Monoclinic Cs2V2OF10 from first principles

The starting structure is that of Cs2Sb2OF10 (P2/c), with Sb replaced by V.

Method
VASP relaxed the atoms and the lattice in PBE+U, with PBE PAW potentials (O, F, V_pv, Cs_sv), a 520 eV cutoff, Gaussian smearing of 0.05 eV, U = 3.25 eV on V d and 4×4×2 k-points along the computed cell's own vectors. r2SCAN was run once at that geometry, with no U, from the same starting spins. The spins are collinear and spin–orbit coupling is left out, so no moment has an orbital part. An atom's moment is the part within a sphere round it, so the atoms' moments needn't add up to the cell's.

Computing times, on virtual CPUs of a shared server
Method | k-points | Work | Runs | Total CPU time
PBE+U (VASP) | 4×4×2 | 1 cell of 30 atoms, relaxed | 4 | 8.6 h
r2SCAN (VASP) | 4×4×2 | 1 cell of 30 atoms, fixed geometry | 1 | 6.3 h
A total includes any relaxation, mostly from another method's geometry, and further runs for band edges, spin states, other properties or references, whose cells and meshes can differ.

The atoms moved far, or the cell changed much in shape, as it relaxed. So its bonds may not be those of the starting structure. The PBE+U formation energy is against the pure elements, each relaxed by the same method but with no U on V. It includes the fitted corrections of Wang et al. (2021) that the Materials Project uses: −0.687 eV for each O, −0.462 eV for each F and −1.700 eV for each V. In a test on known compounds, such values lay typically 0.05 eV per atom from measured enthalpies, and over 0.18 in one case of ten. It doesn't show whether the crystal is stable against other compounds.

Structure
The crystal is monoclinic (P2/c). Its 30-atom cell in fractional coordinates:
a, b, c = 6.912, 5.808, 15.514 Å; α, β, γ = 90°, 102.98°, 90°
O 0.5 0.7632 0.25
O 0.5 0.2368 0.75
F 0.1684 0.0175 0.7094
F 0.3985 0.5365 0.0993
F 0.1762 0.4722 0.7133
F 0.941 0.745 0.4313
F 0.6015 0.4635 0.9007
F 0.059 0.255 0.5687
F 0.8238 0.4722 0.7867
F 0.1684 0.9825 0.2094
F 0.8238 0.5278 0.2867
F 0.6015 0.5365 0.4007
F 0.941 0.255 0.9313
F 0.6101 0.9709 0.4047
F 0.8316 0.9825 0.2906
F 0.3899 0.0291 0.5953
F 0.1762 0.5278 0.2133
F 0.8316 0.0175 0.7906
F 0.059 0.745 0.0687
F 0.6101 0.0291 0.9047
F 0.3985 0.4635 0.5993
F 0.3899 0.9709 0.0953
V 0.7135 0.2454 0.8417
V 0.7135 0.7546 0.3417
V 0.2865 0.2454 0.6583
V 0.2865 0.7546 0.1583
Cs 0.79 0.2539 0.1069
Cs 0.79 0.7461 0.6069
Cs 0.21 0.7461 0.8931
Cs 0.21 0.2539 0.3931

Spin moments in μB, in the same order of atoms:
PBE+U: 0.00 0.00 0.00 0.00 0.00 0.00 0.00 0.00 0.00 0.00 0.00 0.00 0.00 0.00 0.00 0.00 0.00 0.00 0.00 0.00 0.00 0.00 0.00 0.00 0.00 0.00 0.00 0.00 0.00 0.00
r2SCAN: 0.00 0.00 0.00 0.00 0.00 0.00 0.00 0.00 0.00 0.00 0.00 0.00 0.00 0.00 0.00 0.00 0.00 0.00 0.00 0.00 0.00 0.00 0.00 0.00 0.00 0.00 0.00 0.00 0.00 0.00

Results
Property | Method and value
Net spin moment of the 30-atom cell | PBE+U gives 0.00 μB, r2SCAN gives 0.00 μB
Formation energy | PBE+U gives −2.988 eV/atom
Volume | PBE+U gives 20.23 Å³ per atom

In PBE+U the state given has no atom with a moment of 0.1 μB or more, and a gap at the computed k-points. Its spins started with sizes of 3 μB on V. The crystal was first relaxed from a start with parallel spins, and two other patterns of signs were then tried at that geometry. Both ended with much the same moments as the first. An order that wasn't tried may lie lower. The relaxation kept the symmetry of the atoms and their starting spins. Any distortions of under 0.02 Å were then averaged out.